Monoclinic Li6Ce2Bi3As from first principles

Li6Ce2Bi3As was derived from Li3CeSb2 (P-3m1) by replacing Sb by As, then replacing 75% of the As by Bi in an ordered pattern.

How was it computed?
VASP relaxed the cell in PBEsol, with PBE PAW potentials (Li_sv, As, Ce, Bi_d), a 520 eV cutoff, Gaussian smearing of 0.1 eV. A copy was also relaxed with the machine-learned potential PET-OMat-S.

Computing times, on virtual CPUs of a shared Intel Xeon server
Method | k-points | One run
PBEsol (VASP) | 7×7×7 | not given
r2SCAN (GPAW) | 7×7×7 | 44 min on 8 CPUs
PET-OMat-S | n/a | under 1 s on 1 CPU
One run is the wall time to compute the 12-atom cell from scratch, at fixed geometry with those k-points, plus any analysis of its bands, orbitals and charges, which differs between methods.

Bulk Li6Ce2Bi3As was computed with parallel spins. At its relaxed geometry under PBEsol, one antiparallel start ends about 15 meV per magnetic atom higher, and no other order was tried.

What does the calculation predict?
Formation energy (eV/atom): PBEsol gives −0.703, PET-OMat-S gives −0.705
Spin moment per atom (μB): PBEsol gives 0.16
Volume per atom (Å³): PBEsol gives 21.59, PET-OMat-S gives 22.75
Bulk modulus (GPa): PET-OMat-S gives 37

It has no band gap in PBEsol, and the states at the Fermi level are mainly Ce f.

What is known of its stability?
At 0 K, PET-OMat-S finds no imaginary vibration in a supercell of 24 atoms. Its PBEsol energy of mixing from Li3CeAs2 and Li3CeBi2 in the P-3m1 structure is +17 meV/atom.

Where are the atoms?
{"space_group": "Cm (No. 8)", "abc_angstrom": [16.489, 4.541, 7.868], "angles": [90, 118.42, 90], "sites": [["Li", "2a", 0.9938, 0, 0.9864], ["Li", "2a", 0.4992, 0, 0.5052], ["Li", "2a", 0.0769, 0, 0.3939], ["Li", "2a", 0.5797, 0, 0.9334], ["Li", "2a", 0.9224, 0, 0.5836], ["Li", "2a", 0.4394, 0, 0.1102], ["Bi", "2a", 0.3785, 0, 0.7155], ["Bi", "2a", 0.873, 0, 0.2011], ["As", "2a", 0.6293, 0, 0.2983], ["Bi", "2a", 0.1201, 0, 0.7863], ["Ce", "2a", 0.2434, 0, 0.2544], ["Ce", "2a", 0.7442, 0, 0.7317]]}